Relaxed structures: WMoS2Se2

One point defect at a time was put into WMoS2Se2: Mo vacancy; S-on-Mo antisite; S-on-W antisite. The perfect cell has 24 atoms. Its lattice was held, and the atoms relaxed.

A neutral Mo vacancy in WMoS2Se2 (P3m1), 24-atom cell, spin-polarized, relaxed in PBE+D3(BJ) (GPAW):
{"group": "P3m1", "cell": {"a": 6.424, "c": 12.429}, "sites": [["Mo", "3d", 0.5027, 0.0053, 0.2671], ["S", "1a", 0, 0, 0.6147], ["S", "1b", "1/3", "2/3", 0.3873], ["S", "3d", 0.3211, 0.1606, 0.3785], ["S", "3d", 0.5006, 0.0011, 0.6141], ["Se", "1a", 0, 0, 0.8771], ["Se", "1b", "1/3", "2/3", 0.1302], ["Se", "3d", 0.001, 0.5005, 0.8768], ["Se", "3d", 0.3356, 0.1678, 0.1229], ["W", "1b", "1/3", "2/3", 0.7375], ["W", "3d", 0.3334, 0.1667, 0.7385]]}

A neutral S-on-Mo antisite in WMoS2Se2 (P3m1), 24-atom cell, spin-polarized, relaxed in PBE+D3(BJ) (GPAW):
{"group": "P3m1", "cell": {"a": 6.424, "c": 12.429}, "sites": [["Mo", "3d", 0.501, 0.002, 0.2534], ["S", "1a", 0, 0, 0.3213], ["S", "1a", 0, 0, 0.6147], ["S", "1b", "1/3", "2/3", 0.3739], ["S", "3d", 0.0005, 0.5003, 0.6149], ["S", "3d", 0.3538, 0.1769, 0.3859], ["Se", "1a", 0, 0, 0.8767], ["Se", "1b", "1/3", "2/3", 0.1181], ["Se", "3d", 0.3337, 0.1669, 0.1154], ["Se", "3d", 0.5, 0.0001, 0.8773], ["W", "1b", "1/3", "2/3", 0.7388], ["W", "3d", 0.3337, 0.1669, 0.7387]]}

A neutral S-on-W antisite in WMoS2Se2 (P3m1), 24-atom cell, spin-polarized, relaxed in PBE+D3(BJ) (GPAW):
{"group": "P3m1", "cell": {"a": 6.424, "c": 12.429}, "sites": [["Mo", "1c", "2/3", "1/3", 0.261], ["Mo", "3d", 0.1668, 0.3337, 0.2612], ["S", "1a", 0, 0, 0.3843], ["S", "1a", 0, 0, 0.6788], ["S", "1c", "2/3", "1/3", 0.6256], ["S", "3d", 0.178, 0.3559, 0.6138], ["S", "3d", 0.5003, 0.0005, 0.3841], ["Se", "1a", 0, 0, 0.1241], ["Se", "1c", "2/3", "1/3", 0.8826], ["Se", "3d", 0.0001, 0.5001, 0.1234], ["Se", "3d", 0.1659, 0.3317, 0.8849], ["W", "3d", 0.0036, 0.5018, 0.7472]]}
